Relaxed structures: Li2AgNbS4

The amount of Br in Li2AgNbS4 was varied, by putting it in place of one S atom in cells of 32, 16 and 8 atoms. In each cell the atoms and the lattice relaxed.

Br substituting for S in Li2AgNbS4 (P-42m), 6.25% Br, spin-polarized, relaxed in PBEsol (VASP):
32
Lattice="6.0744 6.0744 -5.6808 -6.167 -6.167 -5.8713 -6.0373 6.1299 5.776" pbc="T T T"
Nb -0.057 -0.057 -11.397
Ag 0.252 0.252 -8.537
S -4.781 -1.435 -7.127
S -1.34 1.344 -6.973
S 1.276 4.681 -7.013
S -4.795 4.664 -6.877
Li -3.082 -0.088 -5.835
Nb -0.03 -0.03 -5.686
Li -0.026 3.015 -5.673
S -4.671 -4.671 -4.729
S -4.793 1.28 -4.636
Br 4.417 4.417 -4.553
S -1.406 -1.406 -4.484
S -1.409 4.726 -4.5
S 1.303 1.303 -4.397
Ag -6.147 -0.049 -2.978
Ag -0.012 6.058 -2.883
Ag -0.078 -0.078 -2.779
S -7.472 1.349 -1.35
S -4.693 4.79 -1.197
S -1.356 7.406 -1.237
S -1.373 1.335 -1.101
Li -3.144 -0.006 -0.164
Li -9.143 -0.02 -0.132
Nb -6.134 -0.012 -0.09
Li -6.125 3.047 -0.058
Li 0.031 9.06 -0.069
Li 0.017 3.061 -0.036
Nb 0.025 6.071 0.005
Li -3.022 6.104 0.103
S -4.757 1.337 1.14
S -1.312 4.721 1.276

Br substituting for S in Li2AgNbS4 (P-42m), 12.5% Br, spin-polarized, relaxed in PBEsol (VASP):
16
Lattice="-6.0763 0.0677 5.647 0.0677 -6.0763 5.647 0.0915 6.2354 5.8098" pbc="T T T"
S -1.24 1.446 4.472
Li 0.035 -2.975 5.611
Li -2.975 0.035 5.611
Nb -6.028 0.116 5.757
Nb 0.062 0.062 5.761
S -4.551 1.593 6.699
Br -1.541 4.603 6.946
S -1.311 -1.311 6.967
Ag -5.7 0.444 8.577
Ag 0.018 0.018 8.66
S -4.63 -1.172 10.119
S -1.238 1.488 10.333
S -4.656 4.906 10.333
Li -3.007 0.189 11.367
Li -5.955 3.137 11.367
S -4.677 1.467 12.685

Br substituting for S in Li2AgNbS4 (P-42m), 25% Br, relaxed in PBEsol (VASP):
8
Lattice="0.1955 0.1955 5.6593 -6.2293 -0.1633 -0.1935 -0.1633 -6.2293 -0.1935" pbc="T T T"
Nb -6.367 -6.367 -0.196
S -4.883 -4.883 0.723
Br -1.669 -1.669 1.132
Ag -6.026 -6.026 2.611
S -1.345 -4.703 4.375
S -4.703 -1.345 4.375
Li 0.089 -2.984 5.352
Li -2.984 0.089 5.352
